Relaxed structures: Rb2CdFCl3

In Rb2CdFCl3, one Rb atom in 10 was replaced by Na or Ba. All runs used one cell of 35 atoms, in which the atoms and the lattice relaxed.

Na substituting for Rb in Rb2CdFCl3 (Immm), 1 in 10, relaxed in r2SCAN:
35
Lattice="-8.8437 -5.1914 0 6.6346 -2.5988 8.2478 -6.6346 2.5988 8.2478" pbc="T T T"
Rb -6.688 -2.711 2.328
Rb -2.23 -2.532 2.335
Cl -0.026 0.001 2.656
Cl -6.571 -2.675 5.622
Cl -2.393 -2.685 5.591
Cl 2.395 -2.509 5.591
Cl -11.056 -2.594 5.691
Na -4.421 -5.193 5.783
Rb 0.059 -0.074 5.916
Rb -4.434 -0.023 5.855
F 0.001 -2.597 7.993
Cl -6.338 -5.191 8.118
Cl -2.504 -5.195 8.118
Cd -2.225 -2.604 8.217
Cd 2.226 -2.59 8.217
Cl -6.634 0.002 8.216
Cl -2.182 0.017 8.239
Cd -11.056 -2.594 8.333
Cd -6.602 -2.601 8.253
Cd 6.604 -2.593 8.253
F 4.413 -2.858 8.375
F -8.824 -2.704 8.372
F -13.287 -2.483 8.372
F -4.412 -2.335 8.375
Rb -8.789 -5.075 10.576
Rb -4.403 -0.063 10.583
Rb -4.421 -5.193 10.724
Cl -2.096 -2.643 10.831
Cl 2.097 -2.551 10.831
Cl -6.607 -2.596 10.904
Cl -11.056 -2.594 11.028
Cl -8.906 -5.111 13.87
Rb -2.199 -2.572 14.103
Rb -6.692 -2.521 14.163
Cl -4.451 -2.612 16.487

Na substituting for Rb in Rb2CdFCl3 (Immm), 1 in 10, relaxed in PBEsol:
35
Lattice="-8.8616 -5.151 0 6.6459 -2.5748 8.1306 -6.6459 2.5748 8.1306" pbc="T T T"
Rb -6.708 -2.712 2.276
Rb -2.236 -2.484 2.286
Cl -0.034 0.01 2.621
Cl -2.395 -2.664 5.507
Cl -6.591 -2.645 5.54
Cl 2.395 -2.486 5.507
Cl -11.077 -2.576 5.617
Na -4.431 -5.151 5.707
Rb -4.439 -0.053 5.791
Rb 0.072 -0.06 5.856
F 0 -2.575 7.858
Cl -2.541 -5.152 7.991
Cl -6.321 -5.149 7.991
Cd -6.613 -2.583 8.137
Cd -2.229 -2.585 8.099
Cd 2.229 -2.565 8.099
Cd 6.612 -2.568 8.137
Cl -6.646 0 8.104
Cl -2.184 0.015 8.125
Cd -11.077 -2.576 8.218
F 4.419 -2.88 8.253
F -8.836 -2.729 8.262
F -13.318 -2.423 8.262
F -4.419 -2.271 8.253
Rb -8.8 -5.015 10.407
Rb -4.41 -0.091 10.417
Rb -4.431 -5.151 10.576
Cl -2.096 -2.64 10.676
Cl 2.096 -2.511 10.676
Cl -6.612 -2.586 10.752
Cl -11.077 -2.576 10.865
Cl -8.917 -5.081 13.671
Rb -2.207 -2.523 13.922
Rb -6.718 -2.515 13.987
Cl -4.462 -2.591 16.255

Ba substituting for Rb in Rb2CdFCl3 (Immm), 1 in 10, relaxed in r2SCAN:
35
Lattice="-8.8573 -5.1968 0 6.6485 -2.608 8.4508 -6.6485 2.608 8.4508" pbc="T T T"
Cd -8.846 -5.193 0.057
Rb -2.214 -2.875 2.407
Rb -6.561 -2.827 2.48
Cl -0.237 -0.075 2.71
Cl -2.436 -2.746 5.69
Cl -11.075 -2.593 5.691
Cl 2.44 -2.459 5.69
Cl -6.636 -2.762 5.795
Rb -4.459 0.044 5.86
Rb -0.13 -0.23 5.977
Ba -4.426 -5.201 6.413
F 0.002 -2.602 7.974
F -4.431 -3.221 8.291
F 4.435 -1.984 8.291
Cl -6.646 0.006 8.333
Cl -6.921 -5.197 8.448
Cl -1.932 -5.205 8.448
Cd -11.075 -2.593 8.365
Cd -2.19 -2.615 8.445
Cd 2.195 -2.59 8.445
Cl -2.335 -0.038 8.402
Cd -6.656 -2.6 8.508
F -13.264 -2.622 8.849
F -8.886 -2.563 8.849
Rb -4.426 -5.201 10.733
Rb -8.941 -4.967 10.931
Rb -4.43 0.278 10.858
Cl -2.133 -2.587 11.073
Cl 2.137 -2.618 11.073
Cl -6.407 -2.522 11.161
Cl -11.075 -2.593 11.692
Cl -8.865 -5.032 14.245
Rb -2.185 -2.64 14.311
Rb -6.515 -2.366 14.428
Cl -4.309 -2.559 16.853

Ba substituting for Rb in Rb2CdFCl3 (Immm), 1 in 10, relaxed in PBEsol:
35
Lattice="-8.8527 -5.1447 0 6.648 -2.587 8.3377 -6.648 2.587 8.3377" pbc="T T T"
Cd -8.839 -5.141 0.055
Rb -2.212 -2.874 2.369
Rb -6.547 -2.826 2.442
Cl -0.251 -0.087 2.67
Cl -2.456 -2.721 5.618
Cl -11.071 -2.564 5.61
Cl 2.463 -2.435 5.618
Cl -6.621 -2.736 5.726
Rb -4.456 0.045 5.779
Rb -0.125 -0.258 5.904
Ba -4.423 -5.151 6.348
F 0.003 -2.578 7.809
F -4.427 -3.225 8.192
Cd -11.071 -2.564 8.237
F 4.434 -1.931 8.192
Cl -6.645 0.009 8.208
Cl -1.918 -5.156 8.334
Cl -6.928 -5.145 8.334
Cd -2.185 -2.59 8.328
Cd 2.192 -2.566 8.328
Cl -2.34 -0.033 8.286
Cd -6.655 -2.574 8.393
F -13.248 -2.587 8.765
F -8.893 -2.54 8.765
Rb -4.423 -5.151 10.575
Rb -4.429 0.305 10.707
Rb -8.947 -4.888 10.78
Cl -2.118 -2.558 10.918
Cl 2.124 -2.598 10.918
Cl -6.39 -2.482 11.008
Cl -11.071 -2.564 11.56
Cl -8.873 -4.978 14.064
Rb -2.185 -2.614 14.116
Rb -6.516 -2.311 14.241
Cl -4.301 -2.536 16.623
